Computed properties of Ag3ZnIn3 (P63/mmc)

The starting structure is a calculated one from the Alexandria database (agm005948069).

Our DFT code relaxed the cell in r2SCAN, with our DFT code's soft PAW datasets, plane waves to 500 eV, Gaussian smearing of 0.1 eV. That geometry also served for the hybrid HISS (our DFT code). A copy was also relaxed with PBEsol (our DFT code) and the machine-learned potential PET-OMAD-S.

Computing times, on virtual CPUs of a shared AMD EPYC server
Method | k-points | One run
r2SCAN (our DFT code) | 5×5×7 | 76 s on 1 CPU
r2SCAN (VASP) | 5×5×7 | not given
PBEsol (our DFT code) | 5×5×7 | 39 s on 1 CPU
r2SCAN+D3(BJ)-ATM (our DFT code) | 5×5×7 | 41 s on 1 CPU
HSE06 (our DFT code) | 5×5×7 | 52 s on 12 CPUs
HISS (our DFT code) | 5×5×7 | 60 s on 12 CPUs
PET-OMAD-S | n/a | under 1 s on 1 CPU
One run is the wall time to compute the 14-atom cell from scratch, at fixed geometry with those k-points, plus any analysis of its bands, orbitals and charges, which differs between methods.

HISS tends to make a metal's bands too wide and its moments too large, so a GGA is often nearer to measurement. HISS is a doubly range-separated hybrid on PBE, with exact exchange only at middle range. The density of states is a broadened average over interpolated bands, and can be 20% or more from the value at the Fermi level itself.

The crystal is hexagonal (P63/mmc). Its primitive cell in POSCAR format:
Ag3ZnIn3
1.0
8.6858 0 0
-4.3429 7.5221 0
0 0 4.3781
Zn Ag In
2 6 6
Direct
0.3333 0.6667 0.25
0.6667 0.3333 0.75
0.5564 0.1128 0.25
0.4436 0.8872 0.75
0.4436 0.5564 0.75
0.5564 0.4436 0.25
0.8872 0.4436 0.25
0.1128 0.5564 0.75
0.1465 0.293 0.25
0.8535 0.707 0.75
0.8535 0.1465 0.75
0.1465 0.8535 0.25
0.707 0.8535 0.25
0.293 0.1465 0.75

Method | Formation energy (eV/atom) | Volume per atom (Å³) | Density of states within 0.4 eV of E_F (states/eV per atom) | Highest phonon at Γ (cm⁻¹)
r2SCAN | 0.021 | 20.43 | 0.33 | n/a
PBEsol | 0.016 | 19.83 | 0.34 | 185
PET-OMAD-S | 0.006 | 19.68 | n/a | 182
HISS | n/a | n/a | 0.29 | n/a

It has no band gap in r2SCAN. It has none in HSE06 or HISS either.

At 0 K, PBEsol finds it unstable against strain. In r2SCAN it is unstable against its elements.